Computed properties of PtCo3Si4 (Amm2)

PtCo3Si4 was built from PtNi3Si4 (Amm2; itself made from NiSi by substitution) by replacing Ni by Co.

How was it computed?
The geometry is from PBEsol (420 eV cutoff) under symmetry constraints. Single-point runs followed with r2SCAN. Values from the machine-learned potential MACE-MPA-0 follow a separate relaxation.

Computing times, on virtual CPUs of a shared Intel Xeon (Granite Rapids) server
Method | k-points | One run
PBEsol | 11×7×7 | 3.2 min on 2 CPUs
r2SCAN | 11×7×7 | 3.1 min on 2 CPUs
MACE-MPA-0 | n/a | under 1 s on 1 CPU
One run is the wall time to compute the 8-atom cell from scratch, at fixed geometry with those k-points, plus any analysis of its bands, orbitals and charges, which differs between methods.

The density of states is a broadened average over interpolated bands, and can be 20% or more from the value at the Fermi level itself. Bulk PtCo3Si4 was computed with parallel spins. At its relaxed geometry under PBEsol, the lower of two antiparallel starts ends within 15 meV per magnetic atom, so the true order is left open.

Where are the atoms?
Orthorhombic, Amm2 (No. 38), with a = 3.428 Å, b = 5.662 Å, c = 9.687 Å
Si 2a (0, 0, 0.076), 4e (1/2, 0.269, 0.424), 2a (0, 0, 0.589)
Co 4e (1/2, 0.259, 0.162), 2a (0, 0, 0.834)
Pt 2a (0, 0, 0.330)

What is known of its stability?
At 0 K, MACE-MPA-0 finds no imaginary vibration in a supercell of 16 atoms.

What does the calculation predict?
Property | Method and value
Formation energy (eV/atom) | PBEsol gives −0.539, MACE-MPA-0 gives −0.448
Spin moment per atom (μB) | PBEsol gives 0.16, r2SCAN gives 0.24
Volume per atom (Å³) | PBEsol gives 11.75, MACE-MPA-0 gives 12.00
Bulk modulus (GPa) | MACE-MPA-0 gives 165
Density of states at E_F (states/eV per atom) | PBEsol gives 0.59, r2SCAN gives 0.30

It has no band gap in PBEsol, and the states at the Fermi level are mainly Co d.